Relaxed structures: Rb2WCl6

In Rb2WCl6, every W atom was replaced by Mo or Te. Each began in the structure of Rb2WCl6, and the atoms and the lattice relaxed within its symmetry.

Rb2WCl6 (Fm-3m), relaxed in PBE (GPAW):
{"group": "Fm-3m", "cell": {"a": 10.168}, "sites": [["Cl", "24e", 0, 0, 0.2346], ["Rb", "8c", 0.25, 0.25, 0.25], ["W", "4a", 0, 0, 0]]}

Rb2MoCl6 (Fm-3m), spin-polarized, relaxed in PBE (GPAW):
{"group": "Fm-3m", "cell": {"a": 10.211}, "sites": [["Cl", "24e", 0, 0, 0.2346], ["Mo", "4a", 0, 0, 0], ["Rb", "8c", 0.25, 0.25, 0.25]]}

Rb2MoCl6 (Fm-3m), spin-polarized, relaxed in PBEsol (VASP):
{"group": "Fm-3m", "cell": {"a": 9.894}, "sites": [["Cl", "24e", 0, 0, 0.2394], ["Mo", "4a", 0, 0, 0], ["Rb", "8c", 0.25, 0.25, 0.25]]}

Rb2MoCl6 (Fm-3m), spin-polarized, relaxed in r2SCAN (VASP):
{"group": "Fm-3m", "cell": {"a": 9.999}, "sites": [["Cl", "24e", 0, 0, 0.2389], ["Mo", "4a", 0, 0, 0], ["Rb", "8c", 0.25, 0.25, 0.25]]}

Rb2TeCl6 (Fm-3m), relaxed in PBE (GPAW):
{"group": "Fm-3m", "cell": {"a": 10.503}, "sites": [["Cl", "24e", 0, 0, 0.2438], ["Rb", "8c", 0.25, 0.25, 0.25], ["Te", "4a", 0, 0, 0]]}
